Relaxed structures: HfTa2Ge6

Films of HfTa2Ge6 with (001) faces were cut to different thicknesses. Each has the bulk's composition, and bare surfaces. Indices refer to the conventional cell of the ordered crystal (C222). On the hexagonal axes of the simpler crystal in which Hf and Ta aren't told apart, (001) is of the type {0001}. The in-plane lattice was held at the bulk's, and all atoms relaxed.

The (001) surface of HfTa2Ge6 (C222), 6.8 Å film, relaxed in r2SCAN (VASP):
9
Lattice="4.9953 0.0018 0 -2.482 4.3351 0 0 0 17.5953" pbc="T T F"
Ge 0.044 1.584 6.312
Ge 2.469 2.753 6.312
Ta 2.498 0.001 6.694
Ge 3.794 0.698 8.798
Hf 1.257 2.168 8.798
Ge -1.28 3.639 8.798
Ta -1.241 2.168 10.901
Ge 1.352 0.826 11.284
Ge 1.161 3.511 11.284

The (001) surface of HfTa2Ge6 (C222), 6.8 Å film, relaxed in PBEsol (GPAW):
9
Lattice="4.9677 0.0002 0 -2.4696 4.3104 0 0 0 17.5953" pbc="T T F"
Ge -0.003 1.487 6.362
Ge 2.501 2.823 6.362
Ta 2.484 0 6.681
Ge 3.768 0.695 8.798
Hf 1.249 2.155 8.798
Ge -1.27 3.615 8.798
Ta -1.235 2.155 10.914
Ge 1.292 0.737 11.233
Ge 1.206 3.573 11.233

The (001) surface of HfTa2Ge6 (C222), 13.7 Å film, relaxed in r2SCAN (VASP):
18
Lattice="4.9953 0.0018 0 -2.482 4.3351 0 0 0 24.4218" pbc="T T F"
Ge -0.135 1.383 6.356
Ge 2.649 2.953 6.356
Ta 2.498 0.001 6.696
Hf 1.257 2.168 8.695
Ge 3.813 0.715 8.803
Ge -1.3 3.622 8.803
Ge 1.247 0.717 11.068
Ta -1.241 2.168 11.088
Ge 1.267 3.62 11.068
Ta 2.498 0.001 13.334
Ge 0.003 1.438 13.353
Ge 2.511 2.899 13.353
Ge 3.789 0.673 15.619
Ge -1.276 3.664 15.619
Hf 1.257 2.168 15.727
Ta -1.241 2.168 17.726
Ge 1.268 0.57 18.066
Ge 1.246 3.766 18.066

The (001) surface of HfTa2Ge6 (C222), 13.7 Å film, relaxed in PBEsol (GPAW):
18
Lattice="4.9677 0.0002 0 -2.4696 4.3104 0 0 0 24.4218" pbc="T T F"
Ge -0.118 1.384 6.361
Ge 2.616 2.926 6.361
Ta 2.484 0 6.691
Hf 1.249 2.155 8.7
Ge 3.783 0.713 8.81
Ge -1.285 3.597 8.81
Ge 1.24 0.715 11.069
Ta -1.235 2.155 11.091
Ge 1.258 3.596 11.069
Ta 2.484 0 13.331
Ge 0.004 1.431 13.353
Ge 2.494 2.88 13.353
Ge 3.76 0.673 15.612
Ge -1.262 3.637 15.612
Hf 1.249 2.155 15.722
Ta -1.235 2.155 17.731
Ge 1.26 0.586 18.06
Ge 1.238 3.725 18.06

The (001) surface of HfTa2Ge6 (C222), 20.5 Å film, relaxed in r2SCAN (VASP):
27
Lattice="4.9953 0.0018 0 -2.482 4.3351 0 0 0 31.2482" pbc="T T F"
Ge -0.125 1.395 6.355
Ge 2.639 2.942 6.355
Ta 2.498 0.001 6.695
Hf 1.257 2.168 8.714
Ge 3.824 0.715 8.791
Ge -1.311 3.622 8.791
Ge 1.255 0.715 11.067
Ta -1.241 2.168 11.085
Ge 1.258 3.622 11.067
Ge 0 1.423 13.323
Ge 2.513 2.914 13.323
Ta 2.498 0.001 13.356
Ge 3.795 0.698 15.624
Hf 1.257 2.168 15.624
Ge -1.281 3.639 15.624
Ge 1.234 0.707 17.925
Ta -1.241 2.168 17.893
Ge 1.279 3.629 17.925
Ta 2.498 0.001 20.163
Ge -0.004 1.445 20.181
Ge 2.518 2.892 20.181
Ge 3.794 0.664 22.458
Hf 1.257 2.168 22.534
Ge -1.281 3.673 22.458
Ta -1.241 2.168 24.553
Ge 1.273 0.585 24.893
Ge 1.241 3.752 24.893

The (001) surface of HfTa2Ge6 (C222), 20.5 Å film, relaxed in PBEsol (GPAW):
27
Lattice="4.9677 0.0002 0 -2.4696 4.3104 0 0 0 31.2482" pbc="T T F"
Ge -0.103 1.392 6.363
Ge 2.602 2.918 6.363
Ta 2.484 0 6.689
Hf 1.249 2.155 8.72
Ge 3.792 0.713 8.8
Ge -1.294 3.598 8.8
Ge 1.248 0.711 11.071
Ta -1.235 2.155 11.087
Ge 1.25 3.6 11.071
Ge 0 1.417 13.326
Ge 2.498 2.893 13.326
Ta 2.484 0 13.356
Ge 3.766 0.696 15.624
Hf 1.249 2.155 15.624
Ge -1.268 3.614 15.624
Ge 1.23 0.704 17.922
Ta -1.235 2.155 17.892
Ge 1.268 3.606 17.922
Ta 2.484 0 20.161
Ge -0.004 1.436 20.177
Ge 2.502 2.874 20.177
Ge 3.765 0.666 22.448
Ge -1.267 3.644 22.448
Hf 1.249 2.155 22.529
Ta -1.235 2.155 24.559
Ge 1.26 0.602 24.885
Ge 1.239 3.708 24.885
